Relaxed structures: CaZrSi2O7

In CaZrSi2O7, one Si atom in 6 was replaced by B, Al or Ge. All runs used one cell of 33 atoms, in which the atoms and the lattice relaxed.

B substituting for Si in CaZrSi2O7 (C2), 1 in 6, spin-polarized, relaxed in r2SCAN (VASP):
33
Lattice="-5.874 -0.011 -4.6039 -4.3219 -4.3367 4.535 -4.3159 4.3437 4.5472" pbc="T T T"
O -5.269 -1.313 -1.257
O -8.643 2.975 -1.237
O -9.164 -0.002 -1.079
O -2.378 -0.015 -1.016
Si -5.263 0.092 -0.433
O -6.801 0.575 -0.084
Si -8.32 0.049 0.285
Si -1.545 0.096 0.353
O -4.469 0.013 0.968
O -8.293 -1.353 1.107
O -1.534 -1.308 1.191
O -8.876 1.213 1.295
O -2.076 1.304 1.297
Zr -7.188 -2.759 2.179
Ca -3.877 -1.808 2.244
Zr -10.658 1.659 2.199
Zr -3.921 1.653 2.222
Ca -7.25 2.543 2.219
Ca -10.678 -1.796 2.267
O -9.026 -3.056 3.15
O -12.395 1.243 3.188
O -5.704 1.257 3.235
O -6.156 -1.356 3.313
O -9.934 0.034 3.689
Si -13.002 0.04 4.109
Si -6.264 0.032 4.169
O -4.333 -3.795 4.503
O -7.825 0.442 4.512
B -9.164 0.059 5.035
O -12.158 -0.026 5.473
O -5.429 0.016 5.564
O -9.198 -1.229 5.716
O -9.722 1.144 5.816

Al substituting for Si in CaZrSi2O7 (C2), 1 in 6, spin-polarized, relaxed in r2SCAN (VASP):
33
Lattice="-5.882 0.0165 -4.65 -4.3628 -4.4034 4.6514 -4.367 4.3799 4.6262" pbc="T T T"
O -4.797 1.277 -1.357
O -5.369 -1.304 -1.238
O -9.141 0.009 -0.996
O -2.358 0.018 -1.042
Si -5.311 0.082 -0.368
O -10.213 -3.939 0.004
O -6.82 0.516 0.135
Si -1.535 0.059 0.345
Si -8.367 0.055 0.417
O -4.421 -0.001 0.984
O -8.431 -1.349 1.256
O -2.046 1.263 1.309
O -5.535 -2.988 1.422
O -8.945 1.258 1.379
Ca -10.69 -1.815 2.186
Zr -10.771 1.706 2.242
Zr -7.286 -2.75 2.349
Zr -3.868 1.607 2.301
Ca -7.243 2.545 2.301
Ca -3.915 -1.772 2.354
O -5.646 1.243 3.29
O -12.517 1.267 3.287
O -12.986 -1.371 3.393
O -6.212 -1.365 3.457
O -10.212 0.026 3.559
Si -13.041 0.025 4.225
Si -6.264 0.07 4.232
O -7.801 0.535 4.481
Al -9.34 0.049 5.123
O -12.16 -0.023 5.589
O -5.48 0.035 5.65
O -5.964 3.029 5.796
O -9.35 -1.457 5.974

Al substituting for Si in CaZrSi2O7 (C2), 1 in 6, spin-polarized, relaxed in PBEsol (VASP):
33
Lattice="-5.8923 0.0215 -4.6392 -4.3826 -4.4011 4.6606 -4.3766 4.344 4.613" pbc="T T T"
O -4.833 1.258 -1.378
O -8.657 3.009 -1.272
O -5.219 -1.368 -1.247
O -9.234 -0.061 -1.047
O -2.381 0.022 -1.008
Si -5.309 0.034 -0.403
O -10.242 -3.898 -0.001
O -6.858 0.38 0.019
Si -8.42 -0.017 0.36
Si -1.51 0.05 0.374
O -4.445 0.003 0.978
O -8.499 -1.404 1.23
O -8.907 1.239 1.316
O -2.058 1.242 1.354
O -5.598 -2.964 1.491
Ca -3.75 -1.852 2.097
Ca -10.749 -1.803 2.271
Zr -10.698 1.601 2.305
Zr -3.905 1.583 2.307
Ca -7.261 2.561 2.255
Zr -7.359 -2.711 2.386
O -5.714 1.243 3.284
O -12.532 1.255 3.257
O -6.519 -1.299 3.541
O -10.192 0.01 3.552
Si -13.07 0.027 4.211
Si -6.33 0.125 4.308
O -7.773 0.706 4.818
Al -9.393 0.049 5.115
O -12.217 -0.03 5.604
O -5.392 -0.002 5.636
O -5.892 2.978 5.818
O -9.399 -1.481 5.972

Ge substituting for Si in CaZrSi2O7 (C2), 1 in 6, relaxed in r2SCAN (VASP):
33
Lattice="-5.949 0.0226 -4.638 -4.4078 -4.3759 4.6392 -4.4075 4.3297 4.5961" pbc="T T T"
O -4.861 1.248 -1.344
O -8.788 3.024 -1.261
O -5.313 -1.362 -1.218
O -9.273 -0.04 -1.049
O -2.372 0.012 -1.022
Si -5.37 0.038 -0.378
O -10.332 -3.831 0
O -6.913 0.42 0.027
Si -8.468 0.012 0.358
Si -1.517 0.058 0.351
O -4.511 0.004 0.992
O -8.54 -1.38 1.206
O -2.094 1.23 1.33
O -8.998 1.253 1.281
O -5.622 -2.949 1.421
Ca -3.769 -1.829 2.134
Ca -10.809 -1.827 2.201
Zr -10.803 1.595 2.264
Zr -3.903 1.554 2.329
Ca -7.357 2.534 2.262
Zr -7.442 -2.736 2.366
O -5.74 1.242 3.274
O -12.627 1.256 3.254
O -6.55 -1.298 3.501
O -10.236 -0.032 3.495
Si -13.192 0.055 4.211
Si -6.347 0.109 4.272
O -7.812 0.734 4.735
Ge -9.441 0.067 5.023
O -12.35 -0.02 5.595
O -5.458 -0.013 5.614
O -5.923 2.98 5.782
O -9.445 -1.435 5.905

Ge substituting for Si in CaZrSi2O7 (C2), 1 in 6, relaxed in PBEsol (VASP):
33
Lattice="-5.921 0.0223 -4.6332 -4.4001 -4.3719 4.6507 -4.3979 4.3221 4.6058" pbc="T T T"
O -4.849 1.252 -1.35
O -8.74 3.01 -1.262
O -5.265 -1.376 -1.222
O -9.263 -0.046 -1.047
O -2.382 0.013 -1.023
Si -5.34 0.029 -0.377
O -10.293 -3.83 0.013
O -6.891 0.396 0.028
Si -8.453 0 0.369
Si -1.518 0.058 0.355
O -4.479 0.004 1.003
O -8.533 -1.396 1.225
O -2.086 1.238 1.343
O -8.961 1.258 1.297
O -5.601 -2.931 1.445
Ca -3.745 -1.825 2.126
Ca -10.78 -1.82 2.229
Zr -10.761 1.59 2.281
Zr -3.896 1.551 2.336
Ca -7.336 2.537 2.275
Zr -7.425 -2.731 2.38
O -12.581 1.264 3.267
O -5.733 1.251 3.281
O -6.55 -1.302 3.515
O -10.21 -0.033 3.512
Si -13.139 0.051 4.228
Si -6.33 0.11 4.29
O -7.793 0.739 4.779
Ge -9.429 0.065 5.053
O -12.289 -0.024 5.618
O -5.423 -0.017 5.63
O -5.914 2.966 5.803
O -9.435 -1.443 5.933
